Relaxed structures: Sr3V2O7

A uniaxial stress strained Sr3V2O7 along [001]. Positive strain is tensile. Indices refer to the conventional cell of the ordered crystal (I4/mmm). The atoms and the rest of the lattice relaxed, so that the only stress is the imposed one.

Sr3V2O7 (I4/mmm), relaxed in PBEsol (VASP):
{"group": "I4/mmm", "cell": {"a": 3.795, "c": 20.192}, "sites": [["O", "2a", 0, 0, 0], ["O", "4e", 0, 0, 0.1927], ["O", "8g", 0, 0.5, 0.0949], ["Sr", "2b", 0, 0, 0.5], ["Sr", "4e", 0, 0, 0.3151], ["V", "4e", 0, 0, 0.0949]]}

Sr3V2O7 (I4/mmm), -2% uniaxial strain along [001], relaxed in PBEsol (VASP):
{"group": "I4/mmm", "cell": {"a": 3.815, "c": 19.787}, "sites": [["O", "2a", 0, 0, 0], ["O", "4e", 0, 0, 0.1935], ["O", "8g", 0, 0.5, 0.0951], ["Sr", "2b", 0, 0, 0.5], ["Sr", "4e", 0, 0, 0.3155], ["V", "4e", 0, 0, 0.0955]]}

Sr3V2O7 (I4/mmm), -1% uniaxial strain along [001], relaxed in PBEsol (VASP):
{"group": "I4/mmm", "cell": {"a": 3.805, "c": 19.989}, "sites": [["O", "2a", 0, 0, 0], ["O", "4e", 0, 0, 0.1931], ["O", "8g", 0, 0.5, 0.095], ["Sr", "2b", 0, 0, 0.5], ["Sr", "4e", 0, 0, 0.3152], ["V", "4e", 0, 0, 0.0952]]}

Sr3V2O7 (I4/mmm), +1% uniaxial strain along [001], relaxed in PBEsol (VASP):
{"group": "I4/mmm", "cell": {"a": 3.786, "c": 20.393}, "sites": [["O", "2a", 0, 0, 0], ["O", "4e", 0, 0, 0.1923], ["O", "8g", 0, 0.5, 0.0948], ["Sr", "2b", 0, 0, 0.5], ["Sr", "4e", 0, 0, 0.315], ["V", "4e", 0, 0, 0.0947]]}

Sr3V2O7 (I4/mmm), +2% uniaxial strain along [001], relaxed in PBEsol (VASP):
{"group": "I4/mmm", "cell": {"a": 3.779, "c": 20.595}, "sites": [["O", "2a", 0, 0, 0], ["O", "4e", 0, 0, 0.1918], ["O", "8g", 0, 0.5, 0.0946], ["Sr", "2b", 0, 0, 0.5], ["Sr", "4e", 0, 0, 0.315], ["V", "4e", 0, 0, 0.0944]]}

Sr3V2O7 (I4/mmm), +2% uniaxial strain along [001], other dimensions held, relaxed in PBEsol (VASP):
{"group": "I4/mmm", "cell": {"a": 3.795, "c": 20.595}, "sites": [["O", "2a", 0, 0, 0], ["O", "4e", 0, 0, 0.1916], ["O", "8g", 0, 0.5, 0.0946], ["Sr", "2b", 0, 0, 0.5], ["Sr", "4e", 0, 0, 0.3152], ["V", "4e", 0, 0, 0.0944]]}
